Relaxed structures: GeScInSe4

A uniaxial stress strained GeScInSe4 along [001]. Positive strain is tensile. Indices refer to the conventional cell of the ordered crystal (I-4m2). The atoms and the rest of the lattice relaxed, so that the only stress is the imposed one.

GeScInSe4 (I-4m2), unstable to distortion according to a learned potential, relaxed in PBEsol (GPAW):
{"group": "I-4m2", "cell": {"a": 5.473, "c": 10.942}, "sites": [["Ge", "2a", 0, 0, 0], ["In", "2b", 0, 0, 0.5], ["Sc", "2d", 0, 0.5, 0.75], ["Se", "4e", 0, 0, 0.2458], ["Se", "4f", 0, 0.5, 0.5047]]}

GeScInSe4 (I-4m2), -1% uniaxial strain along [001], relaxed in PBEsol (GPAW):
{"group": "I-4m2", "cell": {"a": 5.482, "c": 10.833}, "sites": [["Ge", "2a", 0, 0, 0], ["In", "2b", 0, 0, 0.5], ["Sc", "2d", 0, 0.5, 0.75], ["Se", "4e", 0, 0, 0.2458], ["Se", "4f", 0, 0.5, 0.5029]]}

GeScInSe4 (I-4m2), -2% uniaxial strain along [001], relaxed in PBEsol (GPAW):
{"group": "I-4m2", "cell": {"a": 5.491, "c": 10.723}, "sites": [["Ge", "2a", 0, 0, 0], ["In", "2b", 0, 0, 0.5], ["Sc", "2d", 0, 0.5, 0.75], ["Se", "4e", 0, 0, 0.2459], ["Se", "4f", 0, 0.5, 0.5011]]}

GeScInSe4 (I-4m2), -3% uniaxial strain along [001], relaxed in PBEsol (GPAW):
{"group": "I-4m2", "cell": {"a": 5.501, "c": 10.614}, "sites": [["Ge", "2a", 0, 0, 0], ["In", "2b", 0, 0, 0.5], ["Sc", "2d", 0, 0.5, 0.75], ["Se", "4e", 0, 0, 0.2459], ["Se", "4f", 0, 0.5, 0.0007]]}

GeScInSe4 (I-4m2), -3% uniaxial strain along [001], other dimensions held, relaxed in PBEsol (GPAW):
{"group": "I-4m2", "cell": {"a": 5.473, "c": 10.614}, "sites": [["Ge", "2a", 0, 0, 0], ["In", "2b", 0, 0, 0.5], ["Sc", "2d", 0, 0.5, 0.75], ["Se", "4e", 0, 0, 0.2457], ["Se", "4f", 0, 0.5, 0.001]]}
